Relaxed structures: Au2CuSn

In Au2CuSn, every Cu atom was replaced by Ni or Ag. Each began in the structure of Au2CuSn, and the atoms and the lattice relaxed within its symmetry.

Au2CuSn (R3m), relaxed in PBEsol (our DFT code):
{"group": "R3m", "cell": {"a": 4.316, "c": 13.737}, "sites": [["Au", "3a", 0, 0, 0.0001], ["Au", "3a", 0, 0, 0.789], ["Cu", "3a", 0, 0, 0.4049], ["Sn", "3a", 0, 0, 0.2152]]}

Au2CuSn (R3m), relaxed in BEEF-vdW (VASP):
{"group": "R3m", "cell": {"a": 4.452, "c": 14.173}, "sites": [["Au", "3a", 0, 0, 0.2111], ["Au", "3a", 0, 0, 0.9998], ["Cu", "3a", 0, 0, 0.5942], ["Sn", "3a", 0, 0, 0.7856]]}

Au2CuSn (R3m), relaxed in HSE06 (our DFT code):
{"group": "R3m", "cell": {"a": 4.411, "c": 13.621}, "sites": [["Au", "3a", 0, 0, 0.0007], ["Au", "3a", 0, 0, 0.7903], ["Cu", "3a", 0, 0, 0.4061], ["Sn", "3a", 0, 0, 0.2122]]}

Au2CuSn (R3m), relaxed in HSE12+SOC (our DFT code):
{"group": "R3m", "cell": {"a": 4.396, "c": 13.562}, "sites": [["Au", "3a", 0, 0, 0.2094], ["Au", "3a", 0, 0, 0.9995], ["Cu", "3a", 0, 0, 0.5939], ["Sn", "3a", 0, 0, 0.7879]]}

Au2NiSn (R3m), relaxed in PBEsol (our DFT code):
{"group": "R3m", "cell": {"a": 4.285, "c": 13.548}, "sites": [["Au", "3a", 0, 0, 0.2126], ["Au", "3a", 0, 0, 0.9987], ["Ni", "3a", 0, 0, 0.5968], ["Sn", "3a", 0, 0, 0.7826]]}

Au2NiSn (R3m), relaxed in BEEF-vdW (VASP):
{"group": "R3m", "cell": {"a": 4.396, "c": 14.048}, "sites": [["Au", "3a", 0, 0, 0.2122], ["Au", "3a", 0, 0, 0.9986], ["Ni", "3a", 0, 0, 0.5975], ["Sn", "3a", 0, 0, 0.7824]]}

Au2NiSn (R3m), relaxed in HSE06 (our DFT code):
{"group": "R3m", "cell": {"a": 4.356, "c": 13.341}, "sites": [["Au", "3a", 0, 0, 0.0015], ["Au", "3a", 0, 0, 0.7874], ["Ni", "3a", 0, 0, 0.4037], ["Sn", "3a", 0, 0, 0.2167]]}

Au2NiSn (R3m), relaxed in HSE12+SOC (our DFT code):
{"group": "R3m", "cell": {"a": 4.338, "c": 13.281}, "sites": [["Au", "3a", 0, 0, 0.2124], ["Au", "3a", 0, 0, 0.9987], ["Ni", "3a", 0, 0, 0.5964], ["Sn", "3a", 0, 0, 0.7832]]}

Au2AgSn (R3m), unstable to distortion according to a learned potential, relaxed in r2SCAN (our DFT code):
{"group": "R3m", "cell": {"a": 4.579, "c": 14.113}, "sites": [["Ag", "3a", 0, 0, 0.402], ["Au", "3a", 0, 0, 0.0012], ["Au", "3a", 0, 0, 0.8038], ["Sn", "3a", 0, 0, 0.2023]]}

Au2AgSn (R3m), unstable to distortion according to a learned potential, relaxed in PBEsol (our DFT code):
{"group": "R3m", "cell": {"a": 4.515, "c": 13.984}, "sites": [["Ag", "3a", 0, 0, 0.5964], ["Au", "3a", 0, 0, 0.0004], ["Au", "3a", 0, 0, 0.1996], ["Sn", "3a", 0, 0, 0.7943]]}

Au2AgSn (R3m), unstable to distortion according to a learned potential, relaxed in BEEF-vdW (VASP):
{"group": "R3m", "cell": {"a": 4.708, "c": 14.348}, "sites": [["Ag", "3a", 0, 0, 0.4053], ["Au", "3a", 0, 0, 0.0004], ["Au", "3a", 0, 0, 0.801], ["Sn", "3a", 0, 0, 0.2025]]}

Au2AgSn (R3m), unstable to distortion according to a learned potential, relaxed in HSE06 (our DFT code):
{"group": "R3m", "cell": {"a": 4.604, "c": 14.012}, "sites": [["Ag", "3a", 0, 0, 0.5962], ["Au", "3a", 0, 0, 0.1978], ["Au", "3a", 0, 0, 0.9993], ["Sn", "3a", 0, 0, 0.7974]]}

Au2AgSn (R3m), unstable to distortion according to a learned potential, relaxed in HSE12+SOC (our DFT code):
{"group": "R3m", "cell": {"a": 4.588, "c": 13.967}, "sites": [["Ag", "3a", 0, 0, 0.5964], ["Au", "3a", 0, 0, 0.1974], ["Au", "3a", 0, 0, 0.9995], ["Sn", "3a", 0, 0, 0.7975]]}

Au2AgSn (R3m), held on the lattice of Au2CuSn, relaxed in r2SCAN (our DFT code):
{"group": "R3m", "cell": {"a": 4.345, "c": 13.884}, "sites": [["Ag", "3a", 0, 0, 0.4046], ["Au", "3a", 0, 0, 0.7992], ["Au", "3a", 0, 0, 0.996], ["Sn", "3a", 0, 0, 0.2096]]}

Au2AgSn (R3m), held on the lattice of Au2CuSn, relaxed in PBEsol (our DFT code):
{"group": "R3m", "cell": {"a": 4.316, "c": 13.737}, "sites": [["Ag", "3a", 0, 0, 0.4058], ["Au", "3a", 0, 0, 0.7972], ["Au", "3a", 0, 0, 0.9955], ["Sn", "3a", 0, 0, 0.2108]]}

Au2AgSn (R3m), held on the lattice of Au2CuSn, relaxed in BEEF-vdW (VASP):
{"group": "R3m", "cell": {"a": 4.456, "c": 14.149}, "sites": [["Ag", "3a", 0, 0, 0.4065], ["Au", "3a", 0, 0, 0.7976], ["Au", "3a", 0, 0, 0.9957], ["Sn", "3a", 0, 0, 0.2095]]}

Au2AgSn (R3m), held on the lattice of Au2CuSn, relaxed in HSE06 (our DFT code):
{"group": "R3m", "cell": {"a": 4.409, "c": 13.628}, "sites": [["Ag", "3a", 0, 0, 0.4071], ["Au", "3a", 0, 0, 0.797], ["Au", "3a", 0, 0, 0.9969], ["Sn", "3a", 0, 0, 0.2083]]}

Au2AgSn (R3m), held on the lattice of Au2CuSn, relaxed in HSE12+SOC (our DFT code):
{"group": "R3m", "cell": {"a": 4.395, "c": 13.571}, "sites": [["Ag", "3a", 0, 0, 0.4071], ["Au", "3a", 0, 0, 0.7974], ["Au", "3a", 0, 0, 0.9969], ["Sn", "3a", 0, 0, 0.208]]}
